Relaxed structures: W4SeTe7

Sheets with different numbers of (001) layers were taken from layered W4SeTe7, stacked as in the bulk. Indices refer to the conventional cell of the ordered crystal (Pm). Each sheet stands free in vacuum, and its atoms and in-plane lattice relaxed.

A sheet of W4SeTe7 (Pm), 1 layer, relaxed in PBE+D3(BJ) (GPAW):
12
Lattice="3.4415 0 0 0 6.1857 0 0 0 23.7476" pbc="T T F"
Te 0 5.461 6.466
Te 1.721 2.33 7.075
W 1.721 6.077 8.462
W 0 3.872 8.68
Te 0 1.436 10.005
Te 1.721 4.499 10.688
Te 1.721 1.362 13.13
Se 0 4.487 13.961
W 0 0.723 15.119
W 1.721 3.014 15.299
Te 1.721 5.412 16.763
Te 0 2.36 17.282

A sheet of W4SeTe7 (Pm), 2 layers, relaxed in PBE+D3(BJ) (GPAW):
24
Lattice="3.4463 0 0 0 6.1853 0 0 0 37.2063" pbc="T T F"
Te 0 5.471 6.415
Te 1.723 2.342 7.024
W 1.723 6.087 8.411
W 0 3.883 8.629
Te 0 1.445 9.951
Te 1.723 4.508 10.635
Te 1.723 1.359 13.071
Se 0 4.48 13.903
W 0 0.72 15.06
W 1.723 3.006 15.239
Te 1.723 5.406 16.678
Te 0 2.359 17.226
Te 0 5.873 19.985
Te 1.723 2.768 20.621
W 1.723 0.32 21.977
W 0 4.304 22.208
Te 0 1.86 23.524
Te 1.723 4.936 24.211
Te 1.723 1.807 26.638
Se 0 4.931 27.47
W 0 1.167 28.626
W 1.723 3.458 28.805
Te 1.723 5.858 30.269
Te 0 2.806 30.787
